Relaxed structures: Os4Cd3Si3

Films of Os4Cd3Si3 with (100) faces were cut to different thicknesses. Each has the bulk's composition, and bare surfaces. Indices refer to the conventional cell of the ordered crystal (C2/m). The in-plane lattice was held at the bulk's, and all atoms relaxed.

The (100) surface of Os4Cd3Si3 (C2/m), 7.0 Å film, relaxed in r2SCAN (VASP):
10
Lattice="7.2229 0 0 0 3.0087 0 0 0 18.7227" pbc="T T F"
Cd 2.065 1.504 6.574
Si 5.676 1.504 6.767
Os 4.227 0 7.89
Os 7.126 0 7.89
Cd 2.065 1.504 9.361
Si 5.676 1.504 9.361
Os 4.227 0 10.832
Os 7.126 0 10.832
Si 5.676 1.504 11.956
Cd 2.065 1.504 12.148

The (100) surface of Os4Cd3Si3 (C2/m), 7.0 Å film, relaxed in PBEsol (Quantum ESPRESSO):
10
Lattice="7.1541 0 0 0 2.9835 0 0 0 18.7227" pbc="T T F"
Cd 2.045 1.492 6.588
Si 5.622 1.492 6.746
Os 4.174 0 7.896
Os 7.07 0 7.896
Cd 2.045 1.492 9.361
Si 5.622 1.492 9.361
Os 4.174 0 10.826
Os 7.07 0 10.826
Si 5.622 1.492 11.976
Cd 2.045 1.492 12.135

The (100) surface of Os4Cd3Si3 (C2/m), 14.0 Å film, relaxed in r2SCAN (VASP):
20
Lattice="7.2229 0 0 0 3.0087 0 0 0 25.715" pbc="T T F"
Cd 2.09 1.504 6.573
Si 5.704 1.504 6.803
Os 4.261 0 7.936
Os 7.152 0 7.891
Cd 2.107 1.504 9.338
Si 5.66 1.504 9.417
Os 7.106 0 10.797
Os 4.307 0 10.957
Cd 2.114 1.504 12.02
Si 5.78 1.504 12.226
Si 4.025 0 13.489
Cd 0.469 0 13.696
Os 5.499 1.504 14.758
Os 2.7 1.504 14.918
Si 4.146 0 16.298
Cd 0.476 0 16.377
Os 2.653 1.504 17.824
Os 5.544 1.504 17.779
Si 4.102 0 18.912
Cd 0.493 0 19.142

The (100) surface of Os4Cd3Si3 (C2/m), 14.0 Å film, relaxed in PBEsol (Quantum ESPRESSO):
20
Lattice="7.1541 0 0 0 2.9835 0 0 0 25.715" pbc="T T F"
Cd 2.073 1.492 6.589
Si 5.647 1.492 6.776
Os 4.209 0 7.945
Os 7.098 0 7.895
Cd 2.088 1.492 9.344
Si 5.609 1.492 9.407
Os 7.048 0 10.79
Os 4.264 0 10.954
Cd 2.089 1.492 12.016
Si 5.738 1.492 12.241
Si 3.974 0 13.474
Cd 0.469 0 13.699
Os 5.449 1.492 14.761
Os 2.664 1.492 14.925
Si 4.103 0 16.308
Cd 0.47 0 16.371
Os 2.615 1.492 17.82
Os 5.503 1.492 17.77
Si 4.066 0 18.939
Cd 0.485 0 19.126

The (100) surface of Os4Cd3Si3 (C2/m), 21.0 Å film, relaxed in r2SCAN (VASP):
30
Lattice="7.2229 0 0 0 3.0087 0 0 0 32.7073" pbc="T T F"
Cd 2.094 1.504 6.56
Si 5.715 1.504 6.815
Os 4.266 0 7.937
Os 7.163 0 7.901
Cd 2.117 1.504 9.328
Si 5.647 1.504 9.426
Os 7.109 0 10.79
Os 4.307 0 10.978
Cd 2.116 1.504 12.01
Si 5.792 1.504 12.226
Si 4.05 0 13.507
Cd 0.477 0 13.686
Os 5.503 1.504 14.761
Os 2.716 1.504 14.951
Cd 0.518 0 16.354
Si 4.129 0 16.354
Os 5.543 1.504 17.756
Os 2.756 1.504 17.946
Cd 0.559 0 19.021
Si 4.209 0 19.201
Si 2.467 1.504 20.481
Cd 6.143 1.504 20.697
Os 3.952 0 21.73
Os 1.15 0 21.918
Si 2.612 1.504 23.282
Cd 6.142 1.504 23.379
Os 1.096 0 24.806
Os 3.993 0 24.77
Si 2.544 1.504 25.893
Cd 6.165 1.504 26.147

The (100) surface of Os4Cd3Si3 (C2/m), 21.0 Å film, relaxed in PBEsol (Quantum ESPRESSO):
30
Lattice="7.1541 0 0 0 2.9835 0 0 0 32.7073" pbc="T T F"
Cd 2.068 1.492 6.582
Si 5.649 1.492 6.783
Os 4.205 0 7.946
Os 7.098 0 7.906
Cd 2.089 1.492 9.339
Si 5.587 1.492 9.414
Os 7.044 0 10.781
Os 4.257 0 10.973
Cd 2.086 1.492 12.012
Si 5.742 1.492 12.242
Si 3.99 0 13.495
Cd 0.472 0 13.693
Os 5.451 1.492 14.766
Os 2.673 1.492 14.959
Cd 0.513 0 16.354
Si 4.09 0 16.354
Os 5.508 1.492 17.748
Os 2.73 1.492 17.941
Cd 0.554 0 19.014
Si 4.19 0 19.212
Si 2.438 1.492 20.466
Cd 6.094 1.492 20.695
Os 3.924 0 21.735
Os 1.136 0 21.927
Si 2.593 1.492 23.293
Cd 6.091 1.492 23.368
Os 1.082 0 24.801
Os 3.976 0 24.761
Si 2.532 1.492 25.924
Cd 6.112 1.492 26.125
